Relaxed structures: BaSnO3

One point defect at a time was put into BaSnO3: Ba vacancy; Sn vacancy. The perfect cell has 40 atoms. Its lattice was held, and the atoms relaxed.

A neutral Ba vacancy in BaSnO3 (Pm-3m), 40-atom cell, relaxed in PBE (VASP):
{"group": "Pm-3m", "cell": {"a": 8.377}, "sites": [["Ba", "1b", 0.5, 0.5, 0.5], ["Ba", "3c", 0, 0.5, 0.5], ["Ba", "3d", 0, 0, 0.5], ["O", "12i", 0, 0.2601, 0.2601], ["O", "12j", 0.2513, 0.2513, 0.5], ["Sn", "8g", 0.2467, 0.2467, 0.2467]]}
